Tetragonal ZrNb4Co from first principles

This crystal was derived from ZrTi4Co (P4/mmm) by replacing Ti by Nb.

Method
The geometry is from r2SCAN (our DFT code, 500 eV cutoff) under symmetry constraints. Values from the hybrid HSE06 (our DFT code), PBEsol (VASP) and the machine-learned potential SevenNet-l3i5 follow a separate relaxation.

Computing times, on virtual CPUs of a shared Intel Xeon server
Method | k-points | One run
r2SCAN (our DFT code) | 12×12×3 | 71 s on 1 CPU
r2SCAN (VASP) | 12×12×3 | not given
PBEsol (VASP) | 12×12×3 | not given
r2SCAN+rVV10 (our DFT code) | 12×12×3 | 41 s on 1 CPU
TM (VASP) | 12×12×3 | not given
HSE06 (our DFT code) | 10×10×3 | 76 s on 4 CPUs
SevenNet-l3i5 | n/a | under 1 s on 1 CPU
One run is the wall time to compute the 6-atom cell from scratch, at fixed geometry with those k-points, plus any analysis of its bands, orbitals and charges, which differs between methods.

The cell's proportions changed by 27% as it relaxed. The properties listed below are for a state with no moment on Co. HSE06 tends to make a metal's bands too wide and its moments too large, so a GGA is often nearer to measurement. The density of states is a broadened average over interpolated bands, and can be 20% or more from the value at the Fermi level itself.

Properties
Method | Formation energy (eV/atom) | Volume per atom (Å³) | Bulk modulus (GPa) | Density of states at E_F (states/eV per atom)
r2SCAN | 0.118 | 17.38 | n/a | 1.23
HSE06 | 0.235 | 17.22 | n/a | 0.95
PBEsol | 0.050 | 16.84 | n/a | 1.25
SevenNet-l3i5 | 0.002 | 17.66 | 142 | n/a

It has no band gap in r2SCAN. It has none in HSE06 either. The hybrid HSE12 in our DFT code has no result, as its electronic state failed the program's own checks.

Stability
At 0 K, SevenNet-l3i5 finds no imaginary vibration in a supercell of 24 atoms. In r2SCAN it is unstable against its elements.

Structure
data_ZrNb4Co
_symmetry_space_group_name_H-M 'P4/mmm'
_symmetry_Int_Tables_number 123
_cell_length_a 3.265
_cell_length_b 3.265
_cell_length_c 9.781
_cell_angle_alpha 90
_cell_angle_beta 90
_cell_angle_gamma 90
loop_
_atom_site_label
_atom_site_fract_x
_atom_site_fract_y
_atom_site_fract_z
Nb1 0 0 0.352
Nb2 0.5 0.5 0.1884
Co1 0.5 0.5 0.5
Zr1 0 0 0